Relaxed structures: Au2Cu

In Au2Cu, one Au atom in 18 was replaced by Ni, Pd or Cd. All runs used one cell of 27 atoms, in which the atoms and the lattice relaxed.

Au2Cu (I4/mmm), relaxed in r2SCAN+rVV10 (our DFT code) (doubtful: the k-mesh, or the interpolation on it, may be too coarse):
{"group": "I4/mmm", "cell": {"a": 2.896, "c": 10.934}, "sites": [["Au", "4e", 0, 0, 0.3455], ["Cu", "2a", 0, 0, 0]]}

Ni substituting for Au in Au2Cu (I4/mmm), 1 in 18, relaxed in r2SCAN (our DFT code) (doubtful: the cells may differ in a second way, such as a distortion that only some of them made, so their differences needn't come from the stated change):
{"group": "I4mm", "cell": {"a": 8.491, "c": 11.457}, "sites": [["Au", "2a", 0, 0, 0.3286], ["Au", "8c", 0.1659, 0.1659, 0.821], ["Au", "8c", 0.168, 0.168, 0.5159], ["Au", "8d", 0, 0.3242, 0.0101], ["Au", "8d", 0, 0.3328, 0.3229], ["Cu", "2a", 0, 0, 0.6673], ["Cu", "8c", 0.1571, 0.1571, 0.1644], ["Cu", "8d", 0, 0.339, 0.666], ["Ni", "2a", 0, 0, 0.0025]]}

Ni substituting for Au in Au2Cu (I4/mmm), 1 in 18, relaxed in PBEsol (Quantum ESPRESSO) (doubtful: the cells may differ in a second way, such as a distortion that only some of them made, so their differences needn't come from the stated change):
{"group": "I4mm", "cell": {"a": 8.419, "c": 11.334}, "sites": [["Au", "2a", 0, 0, 0.329], ["Au", "8c", 0.166, 0.166, 0.822], ["Au", "8c", 0.168, 0.168, 0.5145], ["Au", "8d", 0, 0.3253, 0.0094], ["Au", "8d", 0, 0.3327, 0.3238], ["Cu", "2a", 0, 0, 0.6672], ["Cu", "8c", 0.158, 0.158, 0.1645], ["Cu", "8d", 0, 0.3383, 0.6662], ["Ni", "2a", 0, 0, 0.0021]]}

Ni substituting for Au in Au2Cu (I4/mmm), 1 in 18, relaxed in r2SCAN+rVV10 (our DFT code) (doubtful: the cells may differ in a second way, such as a distortion that only some of them made, so their differences needn't come from the stated change):
{"group": "I4mm", "cell": {"a": 8.452, "c": 11.377}, "sites": [["Au", "2a", 0, 0, 0.3289], ["Au", "8c", 0.166, 0.166, 0.8211], ["Au", "8c", 0.1681, 0.1681, 0.5157], ["Au", "8d", 0, 0.3245, 0.0099], ["Au", "8d", 0, 0.3327, 0.3232], ["Cu", "2a", 0, 0, 0.6672], ["Cu", "8c", 0.1572, 0.1572, 0.1645], ["Cu", "8d", 0, 0.339, 0.6661], ["Ni", "2a", 0, 0, 0.0023]]}

Ni substituting for Au in Au2Cu (I4/mmm), 1 in 18, relaxed in HSE06 (our DFT code) (doubtful: the cells may differ in a second way, such as a distortion that only some of them made, so their differences needn't come from the stated change):
{"group": "I4mm", "cell": {"a": 8.502, "c": 11.556}, "sites": [["Au", "2a", 0, 0, 0.3279], ["Au", "8c", 0.1656, 0.1656, 0.8234], ["Au", "8c", 0.1678, 0.1678, 0.513], ["Au", "8d", 0, 0.325, 0.0092], ["Au", "8d", 0, 0.3331, 0.3242], ["Cu", "2a", 0, 0, 0.6671], ["Cu", "8c", 0.1592, 0.1592, 0.1647], ["Cu", "8d", 0, 0.3374, 0.6661], ["Ni", "2a", 0, 0, 0.0026]]}

Pd substituting for Au in Au2Cu (I4/mmm), 1 in 18, relaxed in r2SCAN (our DFT code) (doubtful: the cells may differ in a second way, such as a distortion that only some of them made, so their differences needn't come from the stated change):
{"group": "I4mm", "cell": {"a": 8.524, "c": 11.477}, "sites": [["Au", "2a", 0, 0, 0.3218], ["Au", "8c", 0.1663, 0.1663, 0.8219], ["Au", "8c", 0.1671, 0.1671, 0.513], ["Au", "8d", 0, 0.331, 0.0119], ["Au", "8d", 0, 0.3333, 0.3215], ["Cu", "2a", 0, 0, 0.6672], ["Cu", "8c", 0.164, 0.164, 0.1657], ["Cu", "8d", 0, 0.3344, 0.6667], ["Pd", "2a", 0, 0, 0.0083]]}

Pd substituting for Au in Au2Cu (I4/mmm), 1 in 18, relaxed in PBEsol (Quantum ESPRESSO) (doubtful: the cells may differ in a second way, such as a distortion that only some of them made, so their differences needn't come from the stated change):
{"group": "I4mm", "cell": {"a": 8.45, "c": 11.351}, "sites": [["Au", "2a", 0, 0, 0.3231], ["Au", "8c", 0.1664, 0.1664, 0.8228], ["Au", "8c", 0.1671, 0.1671, 0.5118], ["Au", "8d", 0, 0.3313, 0.0109], ["Au", "8d", 0, 0.3332, 0.3226], ["Cu", "2a", 0, 0, 0.6671], ["Cu", "8c", 0.1643, 0.1643, 0.1658], ["Cu", "8d", 0, 0.3343, 0.6667], ["Pd", "2a", 0, 0, 0.0078]]}

Pd substituting for Au in Au2Cu (I4/mmm), 1 in 18, relaxed in r2SCAN+rVV10 (our DFT code) (doubtful: the cells may differ in a second way, such as a distortion that only some of them made, so their differences needn't come from the stated change):
{"group": "I4mm", "cell": {"a": 8.484, "c": 11.397}, "sites": [["Au", "2a", 0, 0, 0.3221], ["Au", "8c", 0.1663, 0.1663, 0.8221], ["Au", "8c", 0.167, 0.167, 0.5127], ["Au", "8d", 0, 0.3311, 0.0117], ["Au", "8d", 0, 0.3332, 0.3217], ["Cu", "2a", 0, 0, 0.6672], ["Cu", "8c", 0.1641, 0.1641, 0.1657], ["Cu", "8d", 0, 0.3343, 0.6667], ["Pd", "2a", 0, 0, 0.0083]]}

Pd substituting for Au in Au2Cu (I4/mmm), 1 in 18, relaxed in HSE06 (our DFT code) (doubtful: the cells may differ in a second way, such as a distortion that only some of them made, so their differences needn't come from the stated change):
{"group": "I4mm", "cell": {"a": 8.532, "c": 11.579}, "sites": [["Au", "2a", 0, 0, 0.3229], ["Au", "8c", 0.1661, 0.1661, 0.824], ["Au", "8c", 0.167, 0.167, 0.5108], ["Au", "8d", 0, 0.3313, 0.0103], ["Au", "8d", 0, 0.3334, 0.323], ["Cu", "2a", 0, 0, 0.6672], ["Cu", "8c", 0.1648, 0.1648, 0.1657], ["Cu", "8d", 0, 0.3339, 0.6667], ["Pd", "2a", 0, 0, 0.0083]]}

Cd substituting for Au in Au2Cu (I4/mmm), 1 in 18, relaxed in r2SCAN (our DFT code) (doubtful: the k-mesh, or the interpolation on it, may be too coarse):
{"group": "I4mm", "cell": {"a": 8.836, "c": 10.795}, "sites": [["Au", "2a", 0, 0, 0.3154], ["Au", "8c", 0.1658, 0.1658, 0.5111], ["Au", "8c", 0.166, 0.166, 0.8217], ["Au", "8d", 0, 0.3322, 0.0136], ["Au", "8d", 0, 0.3343, 0.3211], ["Cd", "2a", 0, 0, 0.0103], ["Cu", "2a", 0, 0, 0.6666], ["Cu", "8c", 0.17, 0.17, 0.168], ["Cu", "8d", 0, 0.3327, 0.6664]]}

Cd substituting for Au in Au2Cu (I4/mmm), 1 in 18, relaxed in PBEsol (Quantum ESPRESSO) (doubtful: the k-mesh, or the interpolation on it, may be too coarse):
{"group": "I4mm", "cell": {"a": 8.747, "c": 10.704}, "sites": [["Au", "2a", 0, 0, 0.3235], ["Au", "8c", 0.1672, 0.1672, 0.5129], ["Au", "8c", 0.1673, 0.1673, 0.8197], ["Au", "8d", 0, 0.3317, 0.0111], ["Au", "8d", 0, 0.3332, 0.3232], ["Cd", "2a", 0, 0, 0.005], ["Cu", "2a", 0, 0, 0.6664], ["Cu", "8c", 0.1657, 0.1657, 0.168], ["Cu", "8d", 0, 0.3361, 0.6664]]}

Cd substituting for Au in Au2Cu (I4/mmm), 1 in 18, relaxed in r2SCAN+rVV10 (our DFT code) (doubtful: the k-mesh, or the interpolation on it, may be too coarse):
{"group": "I4mm", "cell": {"a": 8.792, "c": 10.721}, "sites": [["Au", "2a", 0, 0, 0.3191], ["Au", "8c", 0.1665, 0.1665, 0.5123], ["Au", "8c", 0.1666, 0.1666, 0.8204], ["Au", "8d", 0, 0.3317, 0.0126], ["Au", "8d", 0, 0.3338, 0.322], ["Cd", "2a", 0, 0, 0.0076], ["Cu", "2a", 0, 0, 0.6665], ["Cu", "8c", 0.1677, 0.1677, 0.168], ["Cu", "8d", 0, 0.3345, 0.6664]]}

Cd substituting for Au in Au2Cu (I4/mmm), 1 in 18, relaxed in HSE06 (our DFT code) (doubtful: the k-mesh, or the interpolation on it, may be too coarse):
{"group": "I4mm", "cell": {"a": 8.874, "c": 10.831}, "sites": [["Au", "2a", 0, 0, 0.3141], ["Au", "8c", 0.165, 0.165, 0.5076], ["Au", "8c", 0.1653, 0.1653, 0.8253], ["Au", "8d", 0, 0.3337, 0.0128], ["Au", "8d", 0, 0.335, 0.3214], ["Cd", "2a", 0, 0, 0.0136], ["Cu", "2a", 0, 0, 0.6668], ["Cu", "8c", 0.1725, 0.1725, 0.1679], ["Cu", "8d", 0, 0.3301, 0.6664]]}
